Relaxed structures: W2MoO9

Hydrostatic pressure was applied to W2MoO9. The atoms and the lattice relaxed at each pressure.

W2MoO9 (Cmmm), unstable to distortion according to a learned potential, relaxed in RPBE (SIESTA):
{"group": "Cmmm", "cell": {"a": 7.473, "b": 12.939, "c": 3.841}, "sites": [["Mo", "2b", 0, 0.5, 0], ["O", "2c", 0, 0.5, 0.5], ["O", "4f", 0.25, 0.25, 0.5], ["O", "4i", 0, 0.2139, 0], ["O", "8p", 0.1779, 0.3927, 0], ["W", "4e", 0.25, 0.25, 0]]}

W2MoO9 (Cmmm), at 2.5 GPa, relaxed in PBE (VASP):
{"group": "Cmmm", "cell": {"a": 7.421, "b": 12.823, "c": 3.814}, "sites": [["Mo", "2b", 0, 0.5, 0], ["O", "2c", 0, 0.5, 0.5], ["O", "4f", 0.25, 0.25, 0.5], ["O", "4i", 0, 0.2133, 0], ["O", "8p", 0.1783, 0.3932, 0], ["W", "4e", 0.25, 0.25, 0]]}

W2MoO9 (Cmmm), at 2.5 GPa, relaxed in RPBE (SIESTA):
{"group": "Cmmm", "cell": {"a": 7.435, "b": 12.868, "c": 3.825}, "sites": [["Mo", "2b", 0, 0.5, 0], ["O", "2c", 0, 0.5, 0.5], ["O", "4f", 0.25, 0.25, 0.5], ["O", "4i", 0, 0.213, 0], ["O", "8p", 0.1791, 0.3932, 0], ["W", "4e", 0.25, 0.25, 0]]}

W2MoO9 (Cmmm), at 5 GPa, relaxed in PBE (VASP):
{"group": "Cmmm", "cell": {"a": 7.385, "b": 12.757, "c": 3.8}, "sites": [["Mo", "2b", 0, 0.5, 0], ["O", "2c", 0, 0.5, 0.5], ["O", "4f", 0.25, 0.25, 0.5], ["O", "4i", 0, 0.2124, 0], ["O", "8p", 0.1794, 0.3937, 0], ["W", "4e", 0.25, 0.25, 0]]}

W2MoO9 (Cmmm), at 5 GPa, relaxed in RPBE (SIESTA):
{"group": "Cmmm", "cell": {"a": 7.397, "b": 12.801, "c": 3.811}, "sites": [["Mo", "2b", 0, 0.5, 0], ["O", "2c", 0, 0.5, 0.5], ["O", "4f", 0.25, 0.25, 0.5], ["O", "4i", 0, 0.2121, 0], ["O", "8p", 0.1803, 0.3936, 0], ["W", "4e", 0.25, 0.25, 0]]}

W2MoO9 (Cmmm), at 7.5 GPa, relaxed in PBE (VASP):
{"group": "Cmmm", "cell": {"a": 7.349, "b": 12.695, "c": 3.787}, "sites": [["Mo", "2b", 0, 0.5, 0], ["O", "2c", 0, 0.5, 0.5], ["O", "4f", 0.25, 0.25, 0.5], ["O", "4i", 0, 0.2116, 0], ["O", "8p", 0.1806, 0.3941, 0], ["W", "4e", 0.25, 0.25, 0]]}

W2MoO9 (Cmmm), at 7.5 GPa, relaxed in RPBE (SIESTA):
{"group": "Cmmm", "cell": {"a": 7.361, "b": 12.738, "c": 3.798}, "sites": [["Mo", "2b", 0, 0.5, 0], ["O", "2c", 0, 0.5, 0.5], ["O", "4f", 0.25, 0.25, 0.5], ["O", "4i", 0, 0.2113, 0], ["O", "8p", 0.1814, 0.3941, 0], ["W", "4e", 0.25, 0.25, 0]]}

W2MoO9 (Cmmm), at 10 GPa, relaxed in PBE (VASP):
{"group": "Cmmm", "cell": {"a": 7.315, "b": 12.635, "c": 3.774}, "sites": [["Mo", "2b", 0, 0.5, 0], ["O", "2c", 0, 0.5, 0.5], ["O", "4f", 0.25, 0.25, 0.5], ["O", "4i", 0, 0.2107, 0], ["O", "8p", 0.1818, 0.3945, 0], ["W", "4e", 0.25, 0.25, 0]]}

W2MoO9 (Cmmm), at 10 GPa, relaxed in RPBE (SIESTA):
{"group": "Cmmm", "cell": {"a": 7.328, "b": 12.679, "c": 3.786}, "sites": [["Mo", "2b", 0, 0.5, 0], ["O", "2c", 0, 0.5, 0.5], ["O", "4f", 0.25, 0.25, 0.5], ["O", "4i", 0, 0.2104, 0], ["O", "8p", 0.1826, 0.3945, 0], ["W", "4e", 0.25, 0.25, 0]]}
